Sc2Ti2Cu8InGa3 (I4/mmm)

This crystal was built from ScTiCu4In2 (P4/mmm) by rearranging the Ti and In atoms into a pattern of space group P4/mmm, then replacing 75% of the In by Ga in an ordered pattern.

Method
GPAW relaxed the cell in PBEsol, with GPAW's PBE PAW data sets, plane waves to 550 eV, Gaussian smearing of 0.1 eV. A copy was also relaxed with the machine-learned potential PET-OMat-S.

Computing times, on virtual CPUs of a shared Intel Xeon server
Method | k-points | One run
PBEsol (GPAW) | 6×6×6 | 6.7 min on 8 CPUs
PET-OMat-S | n/a | under 1 s on 1 CPU
One run is the wall time to compute the 16-atom cell from scratch, at fixed geometry with those k-points, plus any analysis of its bands, orbitals and charges, which differs between methods.

The density of states is a broadened average over interpolated bands, and can be 20% or more from the value at the Fermi level itself. The spins were started parallel, and another order may lie lower.

Structure
The crystal is tetragonal (I4/mmm). Its primitive cell in POSCAR format:
Sc2Ti2Cu8InGa3
1.0
-4.4517 4.4517 0
-4.4517 -4.4517 0
-4.4517 0 5.9186
Sc Ga Cu In Ti
2 3 8 1 2
Direct
0.0023 0.0023 0.9953
0.4977 0.4977 0.0047
0.75 0.25 0.5
0.25 0.75 0.5
0.75 0.75 0.5
0.1149 0.6336 0.2515
0.6336 0.1149 0.2515
0.8664 0.3851 0.7485
0.3851 0.8664 0.7485
0.6336 0.6336 0.2515
0.1149 0.1149 0.2515
0.3851 0.3851 0.7485
0.8664 0.8664 0.7485
0.25 0.25 0.5
0 0.5 0
0.5 0 0

Properties
Property | PBEsol | PET-OMat-S
Formation energy (eV/atom) | −0.130 | −0.116
Spin moment per atom (μB) | 0.06 | n/a
Volume per atom (Å³) | 14.66 | 15.32
Bulk modulus (GPa) | n/a | 91
Density of states within 0.4 eV of E_F (states/eV per atom) | 0.62 | n/a

It has no band gap in PBEsol.

Stability
At 0 K, PET-OMat-S finds a vibration that is very soft or unstable. Its PBEsol energy of mixing from ScTiCu4In2 and ScTiCu4Ga2 in the P4/mmm structure is +10 meV/atom.